Relaxed structures: InTaSe4

A uniaxial stress strained InTaSe4 along [100]. Positive strain is tensile. The atoms and the rest of the lattice relaxed, so that the only stress is the imposed one.

InTaSe4 (P2/c), -1% uniaxial strain along [100], relaxed in r2SCAN:
{"group": "P2/c", "cell": {"a": 5.91, "b": 7.712, "c": 6.551, "beta": 92.73}, "sites": [["In", "2e", 0, 0.1562, 0.75], ["Se", "4g", 0.2575, 0.4046, 0.5599], ["Se", "4g", 0.2579, 0.1203, 0.0935], ["Ta", "2f", 0.5, 0.3582, 0.25]]}

InTaSe4 (P2/c), -1% uniaxial strain along [100], relaxed in PBEsol:
{"group": "P2/c", "cell": {"a": 5.788, "b": 7.671, "c": 6.499, "beta": 93.17}, "sites": [["In", "2e", 0, 0.1418, 0.75], ["Se", "4g", 0.2421, 0.4052, 0.5556], ["Se", "4g", 0.272, 0.1205, 0.0901], ["Ta", "2f", 0.5, 0.3745, 0.25]]}

InTaSe4 (P2/c), +1% uniaxial strain along [100], relaxed in r2SCAN:
{"group": "P2/c", "cell": {"a": 6.03, "b": 7.655, "c": 6.527, "beta": 93.25}, "sites": [["In", "2e", 0, 0.1563, 0.75], ["Se", "4g", 0.2571, 0.1198, 0.0936], ["Se", "4g", 0.2604, 0.4033, 0.5586], ["Ta", "2f", 0.5, 0.3591, 0.25]]}

InTaSe4 (P2/c), +1% uniaxial strain along [100], relaxed in PBEsol:
{"group": "P2/c", "cell": {"a": 5.905, "b": 7.608, "c": 6.471, "beta": 93.94}, "sites": [["In", "2e", 0, 0.1389, 0.75], ["Se", "4g", 0.244, 0.4031, 0.5529], ["Se", "4g", 0.2729, 0.1196, 0.0897], ["Ta", "2f", 0.5, 0.3784, 0.25]]}

InTaSe4 (P2/c), +2% uniaxial strain along [100], relaxed in r2SCAN (doubtful):
{"group": "P2/c", "cell": {"a": 6.089, "b": 7.625, "c": 6.519, "beta": 93.63}, "sites": [["In", "2e", 0, 0.1539, 0.75], ["Se", "4g", 0.2576, 0.1199, 0.0932], ["Se", "4g", 0.2614, 0.402, 0.5576], ["Ta", "2f", 0.5, 0.3617, 0.25]]}

InTaSe4 (P2/c), +2% uniaxial strain along [100], relaxed in PBEsol:
{"group": "P2/c", "cell": {"a": 5.963, "b": 7.576, "c": 6.46, "beta": 94.35}, "sites": [["In", "2e", 0, 0.1373, 0.75], ["Se", "4g", 0.2451, 0.402, 0.5513], ["Se", "4g", 0.2735, 0.119, 0.0895], ["Ta", "2f", 0.5, 0.3804, 0.25]]}

InTaSe4 (P2/c), +2% uniaxial strain along [100], other dimensions held, relaxed in r2SCAN:
{"group": "P2/c", "cell": {"a": 6.089, "b": 7.684, "c": 6.538, "beta": 93.02}, "sites": [["In", "2e", 0, 0.1627, 0.75], ["Se", "4g", 0.2539, 0.1199, 0.0951], ["Se", "4g", 0.2648, 0.4045, 0.5592], ["Ta", "2f", 0.5, 0.3533, 0.25]]}

InTaSe4 (P2/c), +2% uniaxial strain along [100], other dimensions held, relaxed in PBEsol:
{"group": "P2/c", "cell": {"a": 5.963, "b": 7.639, "c": 6.484, "beta": 93.61}, "sites": [["In", "2e", 0, 0.1434, 0.75], ["Se", "4g", 0.2485, 0.4043, 0.5547], ["Se", "4g", 0.2689, 0.1202, 0.0912], ["Ta", "2f", 0.5, 0.3738, 0.25]]}
